Crystal record: Co4Ag4CuRu3 (Cm)

This crystal was derived from CoAgCu (P2/m; itself made from Cu by substitution) by replacing 75% of the Cu by Ru in an ordered pattern.

How was it computed?
Structure relaxed by r2SCAN in a DFT program. Also run on that structure: the hybrid HSE06.

Computing times, on virtual CPUs of a shared AMD EPYC server
Method | k-points | One run
r2SCAN | 8×8×8 | 3.1 min on 8 CPUs
HSE06 | 8×8×8 | 12 min on 16 CPUs
One run is the wall time to compute the 12-atom cell from scratch, at fixed geometry with those k-points, plus any analysis of its bands, orbitals and charges, which differs between methods.

r2SCAN tends to overstate a metal's moments. HSE06 tends to make a metal's bands too wide and its moments too large, so a GGA is often nearer to measurement. The density of states is a broadened average over interpolated bands, and can be 20% or more from the value at the Fermi level itself. Bulk Co4Ag4CuRu3 was computed with parallel spins. At its relaxed geometry under PBEsol, the lower of two antiparallel starts ends within 15 meV per magnetic atom, so the true order is left open. That test may not hold for r2SCAN, which finds much larger moments.

Where are the atoms?
The crystal is monoclinic (Cm). Its primitive cell in fractional coordinates:
a, b, c = 5.548, 5.548, 7.06 Å; α, β, γ = 77.85°, 81.23°, 122.55°
Co 0.02 0.9967 0.9973
Co 0.506 0.4827 0.9973
Co 0.9989 0.4914 0.0097
Co 0.479 0.0266 0.9945
Ru 0.5256 0.6988 0.2756
Ru 0.0128 0.1688 0.3185
Ru 0.9812 0.8137 0.7051
Cu 0.4892 0.3409 0.6699
Ag 0.9976 0.3265 0.6765
Ag 0.497 0.826 0.6765
Ag 0.9949 0.6625 0.3396
Ag 0.4979 0.1655 0.3396

What is known of its stability?
At 0 K, the machine-learned potential MACE-MPA-0 finds it unstable, with imaginary vibration at the zone centre (down to 42i cm⁻¹). In r2SCAN it is unstable against its elements.

What does the calculation predict?
Method | Formation energy (eV/atom) | Spin moment per atom (μB) | Volume per atom (Å³) | Density of states within 0.4 eV of E_F (states/eV per atom)
r2SCAN | 0.441 | 1.02 | 14.12 | 0.71
HSE06 | n/a | 1.14 | n/a | 0.38

It has no band gap in r2SCAN, and the states at the Fermi level are mainly Co d and Ru d. It has none in HSE06 either. PBEsol in a DFT program disagrees on the density of states within 0.4 eV of E_F, giving 1.13 states/eV per atom.